Relaxed structures: La5YO9

In La5YO9, every La atom was replaced by Sc or Lu. Each began in the structure of La5YO9, and the atoms and the lattice relaxed within its symmetry.

La5YO9 (P3m1), relaxed in r2SCAN:
{"group": "P3m1", "cell": {"a": 3.893, "c": 18.234}, "sites": [["La", "1a", 0, 0, 0.5793], ["La", "1a", 0, 0, 0.9199], ["La", "1c", "2/3", "1/3", 0.0878], ["La", "1c", "2/3", "1/3", 0.4065], ["La", "1c", "2/3", "1/3", 0.7471], ["O", "1a", 0, 0, 0.127], ["O", "1a", 0, 0, 0.4455], ["O", "1a", 0, 0, 0.7862], ["O", "1b", "1/3", "2/3", 0.0069], ["O", "1b", "1/3", "2/3", 0.3271], ["O", "1b", "1/3", "2/3", 0.6661], ["O", "1c", "2/3", "1/3", 0.2227], ["O", "1c", "2/3", "1/3", 0.5442], ["O", "1c", "2/3", "1/3", 0.8847], ["Y", "1a", 0, 0, 0.2491]]}

La5YO9 (P3m1), relaxed in r2SCAN+rVV10:
{"group": "P3m1", "cell": {"a": 3.886, "c": 18.09}, "sites": [["La", "1a", 0, 0, 0.5797], ["La", "1a", 0, 0, 0.9203], ["La", "1c", "2/3", "1/3", 0.0875], ["La", "1c", "2/3", "1/3", 0.4063], ["La", "1c", "2/3", "1/3", 0.7469], ["O", "1a", 0, 0, 0.1267], ["O", "1a", 0, 0, 0.4453], ["O", "1a", 0, 0, 0.7861], ["O", "1b", "1/3", "2/3", 0.0067], ["O", "1b", "1/3", "2/3", 0.327], ["O", "1b", "1/3", "2/3", 0.666], ["O", "1c", "2/3", "1/3", 0.223], ["O", "1c", "2/3", "1/3", 0.5443], ["O", "1c", "2/3", "1/3", 0.8848], ["Y", "1a", 0, 0, 0.2495]]}

Sc5YO9 (P3m1), unstable to distortion according to a learned potential, relaxed in r2SCAN:
{"group": "P3m1", "cell": {"a": 3.421, "c": 16.896}, "sites": [["O", "1a", 0, 0, 0.1075], ["O", "1a", 0, 0, 0.4562], ["O", "1a", 0, 0, 0.782], ["O", "1b", "1/3", "2/3", 0.3403], ["O", "1b", "1/3", "2/3", 0.6668], ["O", "1b", "1/3", "2/3", 0.9924], ["O", "1c", "2/3", "1/3", 0.2082], ["O", "1c", "2/3", "1/3", 0.5534], ["O", "1c", "2/3", "1/3", 0.879], ["Sc", "1a", 0, 0, 0.5889], ["Sc", "1a", 0, 0, 0.9145], ["Sc", "1c", "2/3", "1/3", 0.0778], ["Sc", "1c", "2/3", "1/3", 0.4266], ["Sc", "1c", "2/3", "1/3", 0.7521], ["Y", "1a", 0, 0, 0.2544]]}

Sc5YO9 (P3m1), unstable to distortion according to a learned potential, relaxed in PBEsol:
{"group": "P3m1", "cell": {"a": 3.41, "c": 16.718}, "sites": [["O", "1a", 0, 0, 0.1077], ["O", "1a", 0, 0, 0.4563], ["O", "1a", 0, 0, 0.7821], ["O", "1b", "1/3", "2/3", 0.3402], ["O", "1b", "1/3", "2/3", 0.6669], ["O", "1b", "1/3", "2/3", 0.9925], ["O", "1c", "2/3", "1/3", 0.208], ["O", "1c", "2/3", "1/3", 0.5534], ["O", "1c", "2/3", "1/3", 0.8791], ["Sc", "1a", 0, 0, 0.5889], ["Sc", "1a", 0, 0, 0.9146], ["Sc", "1c", "2/3", "1/3", 0.0777], ["Sc", "1c", "2/3", "1/3", 0.4263], ["Sc", "1c", "2/3", "1/3", 0.752], ["Y", "1a", 0, 0, 0.2543]]}

Sc5YO9 (P3m1), unstable to distortion according to a learned potential, relaxed in r2SCAN+rVV10:
{"group": "P3m1", "cell": {"a": 3.416, "c": 16.813}, "sites": [["O", "1a", 0, 0, 0.1076], ["O", "1a", 0, 0, 0.4562], ["O", "1a", 0, 0, 0.782], ["O", "1b", "1/3", "2/3", 0.3404], ["O", "1b", "1/3", "2/3", 0.667], ["O", "1b", "1/3", "2/3", 0.9925], ["O", "1c", "2/3", "1/3", 0.2081], ["O", "1c", "2/3", "1/3", 0.5535], ["O", "1c", "2/3", "1/3", 0.8791], ["Sc", "1a", 0, 0, 0.5889], ["Sc", "1a", 0, 0, 0.9146], ["Sc", "1c", "2/3", "1/3", 0.0776], ["Sc", "1c", "2/3", "1/3", 0.4263], ["Sc", "1c", "2/3", "1/3", 0.7519], ["Y", "1a", 0, 0, 0.2543]]}

Lu5YO9 (P3m1), relaxed in PBEsol:
{"group": "P3m1", "cell": {"a": 3.569, "c": 17.168}, "sites": [["Lu", "1a", 0, 0, 0.5852], ["Lu", "1a", 0, 0, 0.9165], ["Lu", "1c", "2/3", "1/3", 0.0816], ["Lu", "1c", "2/3", "1/3", 0.4191], ["Lu", "1c", "2/3", "1/3", 0.7504], ["O", "1a", 0, 0, 0.1153], ["O", "1a", 0, 0, 0.4528], ["O", "1a", 0, 0, 0.7841], ["O", "1b", "1/3", "2/3", 0.3351], ["O", "1b", "1/3", "2/3", 0.6667], ["O", "1b", "1/3", "2/3", 0.9979], ["O", "1c", "2/3", "1/3", 0.2132], ["O", "1c", "2/3", "1/3", 0.5499], ["O", "1c", "2/3", "1/3", 0.8811], ["Y", "1a", 0, 0, 0.2513]]}

Lu5YO9 (P3m1), relaxed in r2SCAN+rVV10:
{"group": "P3m1", "cell": {"a": 3.573, "c": 17.206}, "sites": [["Lu", "1a", 0, 0, 0.5855], ["Lu", "1a", 0, 0, 0.9164], ["Lu", "1c", "2/3", "1/3", 0.0812], ["Lu", "1c", "2/3", "1/3", 0.4194], ["Lu", "1c", "2/3", "1/3", 0.7503], ["O", "1a", 0, 0, 0.1148], ["O", "1a", 0, 0, 0.4529], ["O", "1a", 0, 0, 0.7839], ["O", "1b", "1/3", "2/3", 0.3354], ["O", "1b", "1/3", "2/3", 0.6668], ["O", "1b", "1/3", "2/3", 0.9977], ["O", "1c", "2/3", "1/3", 0.213], ["O", "1c", "2/3", "1/3", 0.5502], ["O", "1c", "2/3", "1/3", 0.8811], ["Y", "1a", 0, 0, 0.2514]]}

Lu5YO9 (P3m1), held on the lattice of La5YO9, relaxed in r2SCAN:
{"group": "P3m1", "cell": {"a": 3.893, "c": 18.235}, "sites": [["Lu", "1a", 0, 0, 0.5818], ["Lu", "1a", 0, 0, 0.9127], ["Lu", "1c", "2/3", "1/3", 0.0878], ["Lu", "1c", "2/3", "1/3", 0.426], ["Lu", "1c", "2/3", "1/3", 0.7569], ["O", "1a", 0, 0, 0.1159], ["O", "1a", 0, 0, 0.4545], ["O", "1a", 0, 0, 0.7854], ["O", "1b", "1/3", "2/3", 0.3328], ["O", "1b", "1/3", "2/3", 0.6642], ["O", "1b", "1/3", "2/3", 0.995], ["O", "1c", "2/3", "1/3", 0.2117], ["O", "1c", "2/3", "1/3", 0.5483], ["O", "1c", "2/3", "1/3", 0.8793], ["Y", "1a", 0, 0, 0.2478]]}

Lu5YO9 (P3m1), held on the lattice of La5YO9, relaxed in PBEsol:
{"group": "P3m1", "cell": {"a": 3.866, "c": 17.982}, "sites": [["Lu", "1a", 0, 0, 0.5816], ["Lu", "1a", 0, 0, 0.9128], ["Lu", "1c", "2/3", "1/3", 0.0871], ["Lu", "1c", "2/3", "1/3", 0.4247], ["Lu", "1c", "2/3", "1/3", 0.7559], ["O", "1a", 0, 0, 0.1161], ["O", "1a", 0, 0, 0.454], ["O", "1a", 0, 0, 0.7853], ["O", "1b", "1/3", "2/3", 0.3332], ["O", "1b", "1/3", "2/3", 0.6649], ["O", "1b", "1/3", "2/3", 0.9961], ["O", "1c", "2/3", "1/3", 0.2122], ["O", "1c", "2/3", "1/3", 0.5486], ["O", "1c", "2/3", "1/3", 0.8798], ["Y", "1a", 0, 0, 0.2476]]}

Lu5YO9 (P3m1), held on the lattice of La5YO9, relaxed in r2SCAN+rVV10:
{"group": "P3m1", "cell": {"a": 3.886, "c": 18.09}, "sites": [["Lu", "1a", 0, 0, 0.5817], ["Lu", "1a", 0, 0, 0.9125], ["Lu", "1c", "2/3", "1/3", 0.0869], ["Lu", "1c", "2/3", "1/3", 0.4252], ["Lu", "1c", "2/3", "1/3", 0.7561], ["O", "1a", 0, 0, 0.1156], ["O", "1a", 0, 0, 0.4544], ["O", "1a", 0, 0, 0.7852], ["O", "1b", "1/3", "2/3", 0.3336], ["O", "1b", "1/3", "2/3", 0.665], ["O", "1b", "1/3", "2/3", 0.9958], ["O", "1c", "2/3", "1/3", 0.2119], ["O", "1c", "2/3", "1/3", 0.5488], ["O", "1c", "2/3", "1/3", 0.8796], ["Y", "1a", 0, 0, 0.2476]]}
